Computed properties of Li2SrPH (Cmcm)

This crystal was derived from Li2SrAsH (Cmcm) by replacing As by P.

VASP relaxed the cell in PBEsol, with PBE PAW potentials (H, Li_sv, P, Sr_sv), a 520 eV cutoff, Gaussian smearing of 0.02 eV. A copy was also relaxed with the hybrid HSE06 (VASP), the machine-learned potential PET-OMAD-S and r2SCAN (GPAW).

Computing times, on virtual CPUs of a shared Intel Xeon server
Method | k-points | One run
PBEsol (VASP) | 6×6×3 | not given
r2SCAN (GPAW) | 6×6×3 | 1.8 min on 2 CPUs
DD-RSH-CAM (VASP) | 4×4×2 | not given
HSE06 (VASP) | 4×4×2 | not given
PET-OMAD-S | n/a | under 1 s on 1 CPU
One run is the wall time to compute the 10-atom cell from scratch, at fixed geometry with those k-points, plus any analysis of its bands, orbitals and charges, which differs between methods. One run of DD-RSH-CAM (VASP) leaves out the run for its permittivity. Semilocal runs correct the energies, forces and stresses of HSE06 (VASP) for a coarse k-mesh, and a single run's time leaves them out.

The formation energy's elemental references include orthorhombic P. The HSE06 k-mesh is coarse, which can put its gap about 0.05 eV off.

Property | PBEsol | HSE06 | PET-OMAD-S | r2SCAN
Band gap (eV) | 1.35 | 2.15 | n/a | 1.81
Formation energy (eV/atom) | −0.777 | −0.824 | −0.781 | −0.867
Volume per atom (Å³) | 15.77 | 16.11 | 15.89 | 16.31
Bulk modulus (GPa) | 43 | n/a | 41 | 43
Harmonic-mean electron mass (m_e) | 0.773 | 0.776 | n/a | 0.849
Harmonic-mean hole mass (m_e) | 0.43 | 0.44 | n/a | 0.48
Shear modulus (GPa) | 34 | n/a | 32 | 35

In PBEsol the gap is indirect; the valence edge is mainly P p.

At 0 K, PBEsol finds no imaginary vibration at the zone centre.

data_Li2SrPH
_symmetry_space_group_name_H-M 'Cmcm'
_symmetry_Int_Tables_number 63
_cell_length_a 4.093
_cell_length_b 10.858
_cell_length_c 7.095
_cell_angle_alpha 90
_cell_angle_beta 90
_cell_angle_gamma 90
loop_
_atom_site_label
_atom_site_fract_x
_atom_site_fract_y
_atom_site_fract_z
H1 0 0 0
Li1 0 0.1696 0.563
P1 0 0.2831 0.25
Sr1 0 0.5637 0.25

Sr has 4 H at 2.80 Å; Li has 1 H at 1.89 and 3 P at 2.49 to 2.54 Å.